Relaxed structures: Nb3Mo2

One point defect at a time was put into Nb3Mo2: Nb vacancy (14-fold site); Mo vacancy. The perfect cell has 25 atoms. Its lattice was held, and the atoms relaxed.

Nb3Mo2 (I4/mmm), relaxed in SG4 (VASP):
{"group": "I4/mmm", "cell": {"a": 3.207, "c": 16.064}, "sites": [["Mo", "4e", 0, 0, 0.4001], ["Nb", "2a", 0, 0, 0], ["Nb", "4e", 0, 0, 0.1966]]}

A neutral Nb vacancy (14-fold site) in Nb3Mo2 (I4/mmm), 25-atom cell, relaxed in r2SCAN (our DFT code) (doubtful: the result may have an error that comes from the set-up or the analysis):
{"group": "I4", "cell": {"a": 7.227, "c": 16.203}, "sites": [["Mo", "2a", 0, 0, 0.201], ["Mo", "2a", 0, 0, 0.3996], ["Mo", "8c", 0.0975, 0.2967, 0.9019], ["Mo", "8c", 0.1018, 0.3005, 0.7004], ["Nb", "2a", 0, 0, 0.6052], ["Nb", "2a", 0, 0, 0.8009], ["Nb", "8c", 0.095, 0.2999, 0.4955], ["Nb", "8c", 0.0954, 0.2926, 0.1021], ["Nb", "8c", 0.1034, 0.3013, 0.2993]]}

A neutral Nb vacancy (14-fold site) in Nb3Mo2 (I4/mmm), 25-atom cell, relaxed in PBEsol (our DFT code) (doubtful: the result may have an error that comes from the set-up or the analysis):
{"group": "I4", "cell": {"a": 7.17, "c": 16.065}, "sites": [["Mo", "2a", 0, 0, 0.2012], ["Mo", "2a", 0, 0, 0.3998], ["Mo", "8c", 0.0975, 0.297, 0.9017], ["Mo", "8c", 0.1015, 0.3005, 0.7003], ["Nb", "2a", 0, 0, 0.6046], ["Nb", "2a", 0, 0, 0.801], ["Nb", "8c", 0.0957, 0.2931, 0.1017], ["Nb", "8c", 0.0961, 0.3001, 0.496], ["Nb", "8c", 0.1029, 0.3013, 0.2995]]}

A neutral Nb vacancy (14-fold site) in Nb3Mo2 (I4/mmm), 25-atom cell, relaxed in SG4 (VASP) (doubtful: the result may have an error that comes from the set-up or the analysis):
{"group": "I4", "cell": {"a": 7.172, "c": 16.064}, "sites": [["Mo", "2a", 0, 0, 0.2015], ["Mo", "2a", 0, 0, 0.3997], ["Mo", "8c", 0.0974, 0.2964, 0.9018], ["Mo", "8c", 0.1015, 0.3006, 0.7003], ["Nb", "2a", 0, 0, 0.6045], ["Nb", "2a", 0, 0, 0.8007], ["Nb", "8c", 0.0953, 0.2999, 0.4961], ["Nb", "8c", 0.0956, 0.2927, 0.1016], ["Nb", "8c", 0.1028, 0.3014, 0.2995]]}

A neutral Mo vacancy in Nb3Mo2 (I4/mmm), 25-atom cell, relaxed in r2SCAN (our DFT code):
{"group": "I4", "cell": {"a": 7.227, "c": 16.203}, "sites": [["Mo", "2a", 0, 0, 0.4007], ["Mo", "8c", 0.0976, 0.3002, 0.7001], ["Mo", "8c", 0.1015, 0.3014, 0.8996], ["Nb", "2a", 0, 0, 0.603], ["Nb", "2a", 0, 0, 0.7999], ["Nb", "2a", 0, 0, 0.9935], ["Nb", "8c", 0.0965, 0.2966, 0.1062], ["Nb", "8c", 0.0973, 0.2967, 0.299], ["Nb", "8c", 0.1031, 0.3012, 0.4958]]}

A neutral Mo vacancy in Nb3Mo2 (I4/mmm), 25-atom cell, relaxed in PBEsol (our DFT code):
{"group": "I4", "cell": {"a": 7.17, "c": 16.065}, "sites": [["Mo", "2a", 0, 0, 0.4008], ["Mo", "8c", 0.0971, 0.3001, 0.7001], ["Mo", "8c", 0.1012, 0.3014, 0.8996], ["Nb", "2a", 0, 0, 0.6025], ["Nb", "2a", 0, 0, 0.7999], ["Nb", "2a", 0, 0, 0.9941], ["Nb", "8c", 0.0966, 0.2962, 0.1058], ["Nb", "8c", 0.0976, 0.2963, 0.2989], ["Nb", "8c", 0.1026, 0.3013, 0.4963]]}

A neutral Mo vacancy in Nb3Mo2 (I4/mmm), 25-atom cell, relaxed in SG4 (VASP):
{"group": "I4", "cell": {"a": 7.172, "c": 16.064}, "sites": [["Mo", "2a", 0, 0, 0.401], ["Mo", "8c", 0.0966, 0.3, 0.7001], ["Mo", "8c", 0.1013, 0.3015, 0.8996], ["Nb", "2a", 0, 0, 0.6025], ["Nb", "2a", 0, 0, 0.7999], ["Nb", "2a", 0, 0, 0.994], ["Nb", "8c", 0.0966, 0.2958, 0.1058], ["Nb", "8c", 0.0975, 0.296, 0.2988], ["Nb", "8c", 0.1026, 0.3013, 0.4963]]}
